Relaxed structures: Ge

Hydrostatic pressure was applied to Ge. The atoms and the lattice relaxed at each pressure.

Ge (Fd-3m), at 0.5 GPa, relaxed in PBEsol (Quantum ESPRESSO):
{"group": "Fd-3m", "origin": 2, "cell": {"a": 5.658}, "sites": [["Ge", "8b", 0.125, 0.125, 0.625]]}

Ge (Fd-3m), at 0.5 GPa, relaxed in r2SCAN (GPAW):
{"group": "Fd-3m", "origin": 2, "cell": {"a": 5.669}, "sites": [["Ge", "8b", 0.125, 0.125, 0.625]]}

Ge (Fd-3m), at 0.5 GPa, relaxed in LDA (SIESTA):
{"group": "Fd-3m", "origin": 2, "cell": {"a": 5.657}, "sites": [["Ge", "8b", 0.125, 0.125, 0.625]]}

Ge (Fd-3m), at 1 GPa, relaxed in PBEsol (Quantum ESPRESSO):
{"group": "Fd-3m", "origin": 2, "cell": {"a": 5.644}, "sites": [["Ge", "8b", 0.125, 0.125, 0.625]]}

Ge (Fd-3m), at 1 GPa, relaxed in LDA (SIESTA):
{"group": "Fd-3m", "origin": 2, "cell": {"a": 5.644}, "sites": [["Ge", "8b", 0.125, 0.125, 0.625]]}

Ge (Fd-3m), at 2 GPa, relaxed in PBEsol (Quantum ESPRESSO):
{"group": "Fd-3m", "origin": 2, "cell": {"a": 5.619}, "sites": [["Ge", "8b", 0.125, 0.125, 0.625]]}

Ge (Fd-3m), at 2 GPa, relaxed in LDA (SIESTA):
{"group": "Fd-3m", "origin": 2, "cell": {"a": 5.619}, "sites": [["Ge", "8b", 0.125, 0.125, 0.625]]}
